Relaxed structures: NbC

In NbC, a fraction x of the Nb atoms was replaced by Ta. Every composition used one cell of 6 atoms with 3 of these sites, and the atoms and the lattice relaxed.

Ta2NbC3 (R32), relaxed in PBEsol:
{"group": "R32", "cell": {"a": 5.237, "c": 8.58}, "sites": [["C", "9e", 0, 0.6683, 0.5], ["Nb", "3a", 0, 0, 0], ["Ta", "6c", 0, 0, 0.3334]]}
